Relaxed structures: Co3SiGe2

In Co3SiGe2, every Ge atom was replaced by Al or Ti. Each began in the structure of Co3SiGe2, and the atoms and the lattice relaxed within its symmetry.

Co3SiGe2 (P-3m1), spin-polarized, relaxed in PBEsol (VASP):
{"group": "P-3m1", "cell": {"a": 4.003, "c": 4.961}, "sites": [["Co", "1a", 0, 0, 0], ["Co", "2d", "1/3", "2/3", 0.3421], ["Ge", "2d", "1/3", "2/3", 0.8295], ["Si", "1b", 0, 0, 0.5]]}

Co3SiGe2 (P-3m1), spin-polarized, relaxed in LDA (GPAW) (doubtful):
{"group": "P-3m1", "cell": {"a": 3.966, "c": 4.924}, "sites": [["Co", "1a", 0, 0, 0], ["Co", "2d", "1/3", "2/3", 0.3438], ["Ge", "2d", "1/3", "2/3", 0.8305], ["Si", "1b", 0, 0, 0.5]]}

Co3Al2Si (P-3m1), spin-polarized, relaxed in LDA (GPAW):
{"group": "P-3m1", "cell": {"a": 3.919, "c": 4.812}, "sites": [["Al", "2d", "1/3", "2/3", 0.8387], ["Co", "1a", 0, 0, 0], ["Co", "2d", "1/3", "2/3", 0.3442], ["Si", "1b", 0, 0, 0.5]]}

Co3Al2Si (P-3m1), spin-polarized, relaxed in r2SCAN (GPAW):
{"group": "P-3m1", "cell": {"a": 3.966, "c": 4.868}, "sites": [["Al", "2d", "1/3", "2/3", 0.8377], ["Co", "1a", 0, 0, 0], ["Co", "2d", "1/3", "2/3", 0.343], ["Si", "1b", 0, 0, 0.5]]}

Co3Ti2Si (P-3m1), spin-polarized, relaxed in LDA (GPAW) (doubtful):
{"group": "P-3m1", "cell": {"a": 4.017, "c": 4.949}, "sites": [["Co", "1a", 0, 0, 0], ["Co", "2d", "1/3", "2/3", 0.3253], ["Si", "1b", 0, 0, 0.5], ["Ti", "2d", "1/3", "2/3", 0.8163]]}

Co3Ti2Si (P-3m1), spin-polarized, relaxed in r2SCAN (GPAW):
{"group": "P-3m1", "cell": {"a": 4.098, "c": 5.065}, "sites": [["Co", "1a", 0, 0, 0], ["Co", "2d", "1/3", "2/3", 0.3283], ["Si", "1b", 0, 0, 0.5], ["Ti", "2d", "1/3", "2/3", 0.8153]]}
